CdZnGeSe4 (I-4)

The starting structure is a calculated one, made by putting other elements into a structure from the Materials Project or the Crystallography Open Database and relaxing it with the learned potential PET-OMat.

How was it computed?
We optimised the atoms and lattice with plane-wave r2SCAN in our DFT code, keeping the symmetry. We then ran the hybrid HSE06 (our DFT code) on the result. For comparison we relaxed it with PBEsol (our DFT code) and the machine-learned potential PET-MAD-S 1.6+D3(BJ).

Computing times, on virtual CPUs of a shared AMD EPYC server
Method | k-points | One run
r2SCAN (our DFT code) | 6×6×6 | 1.9 min on 1 CPU
PBEsol (our DFT code) | 6×6×6 | 51 s on 1 CPU
rSCAN (VASP) | 6×6×6 | not given
TASK (GPAW) | 6×6×6 | not given
HSE06 (our DFT code) | 4×4×4 | 92 s on 2 CPUs
DD-RSH-CAM (our DFT code) | 4×4×4 | 2.2 min on 2 CPUs
PET-MAD-S 1.6+D3(BJ) | n/a | 1 s on 1 CPU
One run is the wall time to compute the 7-atom cell from scratch, at fixed geometry with those k-points, plus any analysis of its bands, orbitals and charges, which differs between methods. One run of DD-RSH-CAM (our DFT code) leaves out the run for its permittivity.

What does the calculation predict?
Property | r2SCAN | HSE06 | PBEsol | PET-MAD-S 1.6+D3(BJ)
Band gap (eV) | 1.33 | 1.84 | 0.81 | n/a
Formation energy (eV/atom) | −0.571 | n/a | −0.440 | −0.572
Volume per atom (Å³) | 25.69 | n/a | 24.73 | 25.08
Mean static permittivity | 10.2 | n/a | n/a | n/a
Bulk modulus (GPa) | n/a | n/a | 39 | 41
Harmonic-mean electron mass (m_e) | 0.162 | n/a | 0.107 | n/a

In r2SCAN the gap is direct; the valence edge is mainly Se p.

What is known of its stability?
At 0 K, r2SCAN finds no imaginary vibration at the zone centre.

Where are the atoms?
The crystal is tetragonal (I-4). Its primitive cell in POSCAR format:
CdZnGeSe4
1.0
-2.7666 5.8744 -2.7666
2.7666 5.8744 2.7666
2.7666 -5.8744 -2.7666
Zn Ge Se Cd
1 1 4 1
Direct
0.25 0.75 0.5
0.75 0.25 0.5
0.4144 0.8586 0.0176
0.1414 0.1591 0.5559
0.8409 0.3968 0.9824
0.6032 0.5856 0.4441
0 0 0

Zn has 4 Se at 2.49 Å; Cd has 4 Se at 2.64 Å; Ge has 4 Se at 2.38 Å.